Zr4NbC4 (I4/m)

The starting structure is a calculated one from the Alexandria database (agm006044771).

We optimised the atoms and lattice with plane-wave r2SCAN in our DFT code, keeping the symmetry. For comparison we relaxed it with PBEsol (our DFT code) and the machine-learned potential PET-OMat-S.

Computing times, on virtual CPUs of a shared AMD EPYC server
Method | k-points | One run
r2SCAN (our DFT code) | 8×8×8 | 61 s on 1 CPU
r2SCAN (VASP) | 8×8×8 | not given
PBEsol (our DFT code) | 8×8×8 | 37 s on 1 CPU
MGGAC (VASP) | 8×8×8 | not given
r2SCAN+SOC (our DFT code) | 8×8×8 | 60 s on 2 CPUs
HSE06 (our DFT code) | 8×8×8 | 52 s on 8 CPUs
HSE12s (our DFT code) | 8×8×8 | 56 s on 8 CPUs
PET-OMat-S | n/a | under 1 s on 1 CPU
One run is the wall time to compute the 9-atom cell from scratch, at fixed geometry with those k-points, plus any analysis of its bands, orbitals and charges, which differs between methods.

The formation energy's elemental references include diamond-cubic C. The density of states is a broadened average over interpolated bands, and can be 20% or more from the value at the Fermi level itself.

Property | Method and value
Formation energy (eV/atom) | r2SCAN gives −0.910, PBEsol gives −0.808, PET-OMat-S gives −0.803
Volume per atom (Å³) | r2SCAN gives 14.10, PBEsol gives 13.72, PET-OMat-S gives 14.06
Bulk modulus (GPa) | PBEsol gives 204, PET-OMat-S gives 183
Density of states at E_F (states/eV per atom) | r2SCAN gives 0.47, PBEsol gives 0.46
Shear modulus (GPa) | PBEsol gives 135, PET-OMat-S gives 135
Debye temperature from elasticity (K) | PBEsol gives 613, PET-OMat-S gives 614
Highest phonon at Γ (cm⁻¹) | PBEsol gives 646, PET-OMat-S gives 633

It has no band gap in r2SCAN, and the states at the Fermi level are mainly Zr d and Nb d. It has none in HSE06 or HSE12s either.

At 0 K, PBEsol finds no imaginary vibration at the zone centre.

data_Zr4NbC4
_symmetry_space_group_name_H-M 'I4/m'
_symmetry_Int_Tables_number 87
_cell_length_a 7.329
_cell_length_b 7.329
_cell_length_c 4.726
_cell_angle_alpha 90
_cell_angle_beta 90
_cell_angle_gamma 90
loop_
_atom_site_label
_atom_site_fract_x
_atom_site_fract_y
_atom_site_fract_z
C1 0.0943 0.2919 0
Zr1 0.3913 0.1911 0
Nb1 0 0 0